Orthorhombic MgAl3B8 from first principles

The starting structure is that of AlB2 (P6/mmm), with 1/4 of the Al replaced by Mg in one ordered arrangement.

Method
We optimised the atoms and lattice with plane-wave PBEsol, keeping the symmetry. For comparison we relaxed it with the machine-learned potential PET-MAD-S 1.6.

Computing times, on virtual CPUs of a shared Intel Xeon (Granite Rapids) server
Method | k-points | One run
PBEsol | 9×6×5 | 34 s on 1 CPU
r2SCAN | 9×6×5 | 20 s on 1 CPU
PET-MAD-S 1.6 | n/a | under 1 s on 1 CPU
One run is the wall time to compute the 12-atom cell from scratch, at fixed geometry with those k-points, plus any analysis of its bands, orbitals and charges, which differs between methods.

The density of states is a broadened average over interpolated bands, and can be 20% or more from the value at the Fermi level itself.

Structure
data_MgAl3B8
_symmetry_space_group_name_H-M 'Pmmm'
_symmetry_Int_Tables_number 47
_cell_length_a 3.266
_cell_length_b 5.239
_cell_length_c 6.026
_cell_angle_alpha 90
_cell_angle_beta 90
_cell_angle_gamma 90
loop_
_atom_site_label
_atom_site_fract_x
_atom_site_fract_y
_atom_site_fract_z
B1 0.5 0.1651 0.5
B2 0.5 0.3321 0.2531
B3 0.5 0.1654 0
Mg1 0 0.5 0
Al1 0 0 0.2473
Al2 0 0.5 0.5

Properties
Formation energy (eV/atom): PBEsol gives −0.122, PET-MAD-S 1.6 gives −0.119
Volume per atom (Å³): PBEsol gives 8.59, PET-MAD-S 1.6 gives 8.55
Bulk modulus (GPa): PBEsol gives 186, PET-MAD-S 1.6 gives 180
Density of states within 0.4 eV of E_F (states/eV per atom): PBEsol gives 0.10
Shear modulus (GPa): PBEsol gives 106, PET-MAD-S 1.6 gives 125
Highest phonon at Γ (cm⁻¹): PBEsol gives 962, PET-MAD-S 1.6 gives 886

It has no band gap in PBEsol, and the states at the Fermi level are mainly B p.

Stability
At 0 K, PBEsol finds no imaginary vibration at the zone centre.